Relaxed structures: Al2Cu

In Al2Cu, every Cu atom was replaced by Ni or Ru. Each began in the structure of Al2Cu, and the atoms and the lattice relaxed within its symmetry.

Al2Ni (P-3m1), relaxed in revPBE (SIESTA):
{"group": "P-3m1", "cell": {"a": 2.811, "c": 6.13}, "sites": [["Al", "2d", "1/3", "2/3", 0.191], ["Ni", "1b", 0, 0, 0.5]]}

Al2Ru (P-3m1), relaxed in PBE (GPAW):
{"group": "P-3m1", "cell": {"a": 2.887, "c": 6.285}, "sites": [["Al", "2d", "1/3", "2/3", 0.19], ["Ru", "1b", 0, 0, 0.5]]}

Al2Ru (P-3m1), relaxed in revPBE (SIESTA):
{"group": "P-3m1", "cell": {"a": 2.889, "c": 6.3}, "sites": [["Al", "2d", "1/3", "2/3", 0.1884], ["Ru", "1b", 0, 0, 0.5]]}

Al2Ru (P-3m1), held on the lattice of Al2Cu, relaxed in PBEsol (VASP):
{"group": "P-3m1", "cell": {"a": 2.842, "c": 6.16}, "sites": [["Al", "2d", "1/3", "2/3", 0.1885], ["Ru", "1b", 0, 0, 0.5]]}

Al2Ru (P-3m1), held on the lattice of Al2Cu, relaxed in PBE (GPAW):
{"group": "P-3m1", "cell": {"a": 2.872, "c": 6.221}, "sites": [["Al", "2d", "1/3", "2/3", 0.1882], ["Ru", "1b", 0, 0, 0.5]]}

Al2Ru (P-3m1), held on the lattice of Al2Cu, relaxed in r2SCAN (VASP):
{"group": "P-3m1", "cell": {"a": 2.822, "c": 6.2}, "sites": [["Al", "2d", "1/3", "2/3", 0.1878], ["Ru", "1b", 0, 0, 0.5]]}

Al2Ru (P-3m1), held on the lattice of Al2Cu, relaxed in revPBE (SIESTA):
{"group": "P-3m1", "cell": {"a": 2.864, "c": 6.305}, "sites": [["Al", "2d", "1/3", "2/3", 0.1873], ["Ru", "1b", 0, 0, 0.5]]}
